Computed properties of Ba6Al3GaGe2Si2 (P1)

This crystal was built from Ba3Al2GeSi (Imm2) by rearranging the Si and Ge atoms into a pattern of space group C2/c, then replacing 25% of the Al by Ga in an ordered pattern.

How was it computed?
The geometry is from r2SCAN (VASP, 520 eV cutoff). Values from PBEsol (GPAW) and the machine-learned potential MACE-MPA-0 follow a separate relaxation.

Computing times, on virtual CPUs of a shared Intel Xeon server
Method | k-points | One run
r2SCAN (VASP) | 5×5×5 | not given
r2SCAN (GPAW) | 5×5×5 | 4.7 min on 8 CPUs
PBEsol (GPAW) | 5×5×5 | 2.2 min on 8 CPUs
MACE-MPA-0 | n/a | under 1 s on 1 CPU
One run is the wall time to compute the 14-atom cell from scratch, at fixed geometry with those k-points, plus any analysis of its bands, orbitals and charges, which differs between methods.

The density of states is a broadened average over interpolated bands, and can be 20% or more from the value at the Fermi level itself.

Where are the atoms?
The crystal is triclinic (P1). Its primitive cell in POSCAR format:
Ba6Al3GaGe2Si2
1.0
4.3172 5.1348 0.001
4.3173 -5.1349 0.0007
-2.1606 -2.5677 -9.9647
Ga Al Si Ge Ba
1 3 2 2 6
Direct
0.1322 0.7526 0.7583
0.6292 0.248 0.7631
0.0007 0.7488 0.5048
0.5036 0.2515 0.5034
0.448 0.9993 0.8978
0.6842 0.5009 0.368
0.9512 0.4995 0.9023
0.1819 0.9993 0.3639
0.0026 0.9956 0.9986
0.496 0.5037 0.9998
0.1314 0.4991 0.2646
0.6325 0.0011 0.2632
0.568 0.7497 0.6347
0.0672 0.2508 0.635

What does the calculation predict?
Method | Formation energy (eV/atom) | Volume per atom (Å³) | Density of states within 0.4 eV of E_F (states/eV per atom)
r2SCAN | −0.550 | 31.56 | 0.41
PBEsol | −0.462 | 30.55 | 0.52
MACE-MPA-0 | −0.447 | 31.43 | n/a

It has no band gap in r2SCAN.